Relaxed structures: In2AlGaO6

Biaxial strain was applied to In2AlGaO6 in the (100) plane. Positive strain is tensile. Indices refer to the conventional cell of the ordered crystal (Cm). The atoms and the rest of the lattice relaxed, so that the only stress is the imposed one.

In2AlGaO6 (Cm), +1.5% biaxial strain in the (100) plane, relaxed in PBEsol (VASP):
{"group": "Cm", "cell": {"a": 11.94, "b": 3.216, "c": 6.067, "beta": 97.77}, "sites": [["Al", "2a", 0.1522, 0.5, 0.3377], ["Ga", "2a", 0.1106, 0, 0.8262], ["In", "2a", 0.3545, 0, 0.623], ["In", "2a", 0.4268, 0.5, 0.1455], ["O", "2a", 0.0219, 0.5, 0.8118], ["O", "2a", 0.1417, 0, 0.1368], ["O", "2a", 0.1638, 0, 0.5536], ["O", "2a", 0.3094, 0.5, 0.3845], ["O", "2a", 0.323, 0.5, 0.8518], ["O", "2a", 0.4963, 0, 0.3291]]}

In2AlGaO6 (Cm), +3% biaxial strain in the (100) plane, relaxed in PBEsol (VASP):
{"group": "Cm", "cell": {"a": 11.822, "b": 3.263, "c": 6.144, "beta": 98.55}, "sites": [["Al", "2a", 0.1522, 0.5, 0.3365], ["Ga", "2a", 0.111, 0, 0.8257], ["In", "2a", 0.3536, 0, 0.6268], ["In", "2a", 0.4251, 0.5, 0.149], ["O", "2a", 0.024, 0.5, 0.8069], ["O", "2a", 0.1417, 0, 0.1359], ["O", "2a", 0.1631, 0, 0.5532], ["O", "2a", 0.3105, 0.5, 0.3902], ["O", "2a", 0.3232, 0.5, 0.8525], ["O", "2a", 0.4958, 0, 0.3233]]}

In2AlGaO6 (Cm), +4.5% biaxial strain in the (100) plane, relaxed in PBEsol (VASP):
{"group": "Cm", "cell": {"a": 11.958, "b": 3.311, "c": 6.242, "beta": 101.48}, "sites": [["Al", "2a", 0.1553, 0.5, 0.321], ["Ga", "2a", 0.1074, 0, 0.8187], ["In", "2a", 0.3462, 0, 0.6516], ["In", "2a", 0.4147, 0.5, 0.1699], ["O", "2a", 0.0018, 0.5, 0.2942], ["O", "2a", 0.0241, 0.5, 0.7899], ["O", "2a", 0.154, 0, 0.1297], ["O", "2a", 0.1615, 0, 0.5511], ["O", "2a", 0.3138, 0.5, 0.4108], ["O", "2a", 0.3212, 0.5, 0.8632]]}

In2AlGaO6 (Cm), +4.5% biaxial strain in the (100) plane, other dimensions held, relaxed in PBEsol (VASP):
{"group": "Cm", "cell": {"a": 12.086, "b": 3.311, "c": 6.246, "beta": 97.14}, "sites": [["Al", "2a", 0.3472, 0, 0.6681], ["Ga", "2a", 0.3962, 0.5, 0.1775], ["In", "2a", 0.0744, 0, 0.8435], ["In", "2a", 0.1504, 0.5, 0.3653], ["O", "2a", 0.0017, 0.5, 0.6834], ["O", "2a", 0.1675, 0, 0.1421], ["O", "2a", 0.1906, 0, 0.6065], ["O", "2a", 0.3361, 0.5, 0.4441], ["O", "2a", 0.3583, 0.5, 0.8692], ["O", "2a", 0.4776, 0, 0.2004]]}
